Relaxed structures: C31H19N3

Hydrostatic pressure was applied to C31H19N3. The atoms and the lattice relaxed at each pressure.

C31H19N3 (Cc), at 1.5 GPa, relaxed in r2SCAN+D3(BJ):
{"group": "Cc", "cell": {"a": 16.121, "b": 13.8, "c": 8.663, "beta": 96.05}, "sites": [["C", "4a", 0.0321, 0.4186, 0.0575], ["C", "4a", 0.057, 0.07, 0.1995], ["C", "4a", 0.0654, 0.346, 0.9727], ["C", "4a", 0.0689, 0.1566, 0.2819], ["C", "4a", 0.0699, 0.4902, 0.5723], ["C", "4a", 0.1151, 0.0373, 0.1039], ["C", "4a", 0.1369, 0.3652, 0.901], ["C", "4a", 0.1399, 0.212, 0.2744], ["C", "4a", 0.1414, 0.469, 0.5023], ["C", "4a", 0.1745, 0.4575, 0.9182], ["C", "4a", 0.1781, 0.2159, 0.7436], ["C", "4a", 0.1864, 0.0927, 0.0924], ["C", "4a", 0.1875, 0.3078, 0.8092], ["C", "4a", 0.1976, 0.1796, 0.1784], ["C", "4a", 0.2386, 0.1824, 0.655], ["C", "4a", 0.257, 0.3652, 0.781], ["C", "4a", 0.2606, 0.0786, 0.0157], ["C", "4a", 0.2624, 0.3809, 0.2527], ["C", "4a", 0.2852, 0.0082, 0.915], ["C", "4a", 0.2975, 0.4616, 0.3284], ["C", "4a", 0.3078, 0.2392, 0.6311], ["C", "4a", 0.3108, 0.2987, 0.2358], ["C", "4a", 0.3143, 0.1571, 0.0581], ["C", "4a", 0.3181, 0.3317, 0.693], ["C", "4a", 0.3617, 0.0176, 0.8571], ["C", "4a", 0.3821, 0.4606, 0.3864], ["C", "4a", 0.3902, 0.1683, 0.9981], ["C", "4a", 0.3944, 0.2968, 0.2969], ["C", "4a", 0.4127, 0.0974, 0.8974], ["C", "4a", 0.4187, 0.4581, 0.9651], ["C", "4a", 0.4301, 0.3775, 0.3693], ["H", "4a", 0.002, 0.0271, 0.2106], ["H", "4a", 0.0228, 0.1802, 0.3554], ["H", "4a", 0.0379, 0.2744, 0.9665], ["H", "4a", 0.0429, 0.4347, 0.6395], ["H", "4a", 0.1052, 0.03, 0.5406], ["H", "4a", 0.1247, 0.1712, 0.7615], ["H", "4a", 0.1491, 0.277, 0.3431], ["H", "4a", 0.1711, 0.399, 0.5168], ["H", "4a", 0.1982, 0.3838, 0.2031], ["H", "4a", 0.2337, 0.1104, 0.6067], ["H", "4a", 0.2443, 0.0517, 0.3797], ["H", "4a", 0.3548, 0.21, 0.5637], ["H", "4a", 0.3716, 0.3753, 0.673], ["H", "4a", 0.3818, 0.036, 0.2778], ["H", "4a", 0.4293, 0.2307, 0.0251], ["H", "4a", 0.4309, 0.2321, 0.2855], ["H", "4a", 0.4718, 0.1043, 0.8503], ["H", "4a", 0.4758, 0.0947, 0.6116], ["H", "4a", 0.495, 0.3779, 0.4157], ["N", "4a", 0.2481, 0.4563, 0.8476], ["N", "4a", 0.2756, 0.2179, 0.1578], ["N", "4a", 0.452, 0.3931, 0.0288]]}

C31H19N3 (Cc), at 3 GPa, relaxed in r2SCAN+D3(BJ):
{"group": "Cc", "cell": {"a": 15.94, "b": 13.699, "c": 8.347, "beta": 96.33}, "sites": [["C", "4a", 0.0276, 0.4167, 0.0583], ["C", "4a", 0.0562, 0.0701, 0.2019], ["C", "4a", 0.0616, 0.3433, 0.9719], ["C", "4a", 0.0664, 0.4918, 0.5756], ["C", "4a", 0.0667, 0.1593, 0.2821], ["C", "4a", 0.1149, 0.0362, 0.1043], ["C", "4a", 0.1345, 0.3624, 0.9002], ["C", "4a", 0.138, 0.2152, 0.2735], ["C", "4a", 0.1392, 0.4709, 0.5055], ["C", "4a", 0.1731, 0.4548, 0.9198], ["C", "4a", 0.1753, 0.2122, 0.7376], ["C", "4a", 0.1859, 0.3041, 0.8071], ["C", "4a", 0.1863, 0.0926, 0.0897], ["C", "4a", 0.1968, 0.1812, 0.1767], ["C", "4a", 0.2371, 0.1776, 0.6485], ["C", "4a", 0.2574, 0.3608, 0.7819], ["C", "4a", 0.2619, 0.0782, 0.0123], ["C", "4a", 0.2623, 0.3834, 0.2553], ["C", "4a", 0.2882, 0.0069, 0.9101], ["C", "4a", 0.2984, 0.4649, 0.3321], ["C", "4a", 0.3083, 0.2333, 0.6279], ["C", "4a", 0.3111, 0.3006, 0.2381], ["C", "4a", 0.3156, 0.1578, 0.0564], ["C", "4a", 0.3196, 0.3262, 0.693], ["C", "4a", 0.3659, 0.0168, 0.8524], ["C", "4a", 0.3842, 0.4638, 0.3911], ["C", "4a", 0.3929, 0.1692, 0.9974], ["C", "4a", 0.3957, 0.2984, 0.3012], ["C", "4a", 0.4168, 0.0976, 0.8949], ["C", "4a", 0.4218, 0.4542, 0.9709], ["C", "4a", 0.4323, 0.3797, 0.3747], ["H", "4a", 0.0011, 0.0266, 0.2153], ["H", "4a", 0.0195, 0.1844, 0.3552], ["H", "4a", 0.0341, 0.2713, 0.9655], ["H", "4a", 0.0389, 0.436, 0.6445], ["H", "4a", 0.1054, 0.0326, 0.5415], ["H", "4a", 0.1201, 0.1685, 0.7528], ["H", "4a", 0.1466, 0.2817, 0.342], ["H", "4a", 0.1696, 0.4006, 0.5216], ["H", "4a", 0.1972, 0.3863, 0.2048], ["H", "4a", 0.2316, 0.1054, 0.598], ["H", "4a", 0.2475, 0.0538, 0.3731], ["H", "4a", 0.3562, 0.203, 0.56], ["H", "4a", 0.3747, 0.369, 0.6749], ["H", "4a", 0.3872, 0.0376, 0.2721], ["H", "4a", 0.4321, 0.2331, 0.2891], ["H", "4a", 0.4322, 0.2322, 0.0262], ["H", "4a", 0.4698, 0.0961, 0.6112], ["H", "4a", 0.4771, 0.1046, 0.8488], ["H", "4a", 0.4982, 0.3802, 0.4213], ["N", "4a", 0.2486, 0.4526, 0.8511], ["N", "4a", 0.2757, 0.2195, 0.157], ["N", "4a", 0.457, 0.3892, 0.0356]]}
